Crystal record: Ba2Al3GaO8 (P3)

Ba2Al3GaO8 was built from BaAl2O4 (P6322) by replacing 25% of the Al by Ga in an ordered pattern.

We optimised the atoms and lattice with plane-wave HSE06 in our DFT code, keeping the symmetry. For comparison we relaxed it with r2SCAN (our DFT code) and the machine-learned potential SevenNet-0+D3(BJ).

Computing times, on virtual CPUs of a shared AMD EPYC server
Method | k-points | One run
HSE06 (our DFT code) | 5×5×3 | 1.7 min on 2 CPUs
HSE06 (VASP) | 3×3×2 | not given
r2SCAN (our DFT code) | 5×5×3 | 54 s on 1 CPU
LAK (VASP) | 5×5×3 | not given
M08-SO (VASP) | 3×3×2 | not given
SevenNet-0+D3(BJ) | n/a | under 1 s on 1 CPU
One run is the wall time to compute the 14-atom cell from scratch, at fixed geometry with those k-points, plus any analysis of its bands, orbitals and charges, which differs between methods. Semilocal runs correct the energies, forces and stresses of HSE06 (VASP) for a coarse k-mesh, and a single run's time leaves them out.

The crystal is trigonal (P3). Its primitive cell in fractional coordinates:
a, b, c = 5.237, 5.237, 8.945 Å; α, β, γ = 90°, 90°, 120°
O 0.3333 0.6667 0.254
O 0.6667 0.3333 0.7494
O 0.6639 0.0112 0.9985
O 0.6431 0.6432 0.5018
O 0.9888 0.6527 0.9985
O 0.3568 0.9999 0.5018
O 0.3473 0.3361 0.9985
O 0.0001 0.3569 0.5018
Ga 0.3333 0.6667 0.0502
Al 0.6667 0.3333 0.5547
Al 0.3333 0.6667 0.4483
Al 0.6667 0.3333 0.9436
Ba 0 0 0.2507
Ba 0 0 0.748

At 0 K, PBEsol in our DFT code finds it unstable, with imaginary vibration at the zone centre (down to 32i cm⁻¹).

Method | Band gap (eV) | Formation energy (eV/atom) | Volume per atom (Å³) | Harmonic-mean electron mass (m_e)
HSE06 | 5.41 | −2.947 | 15.18 | n/a
r2SCAN | 4.34 | −3.098 | 15.15 | 0.449
SevenNet-0+D3(BJ) | n/a | −2.931 | 15.36 | n/a

In HSE06 the gap is indirect; the valence edge is mainly O p. M08-SO typically makes a semiconductor's gap 1.7 eV too wide. The hybrid M08-SO in the program VASP disagrees on the band gap, giving 7.32 eV.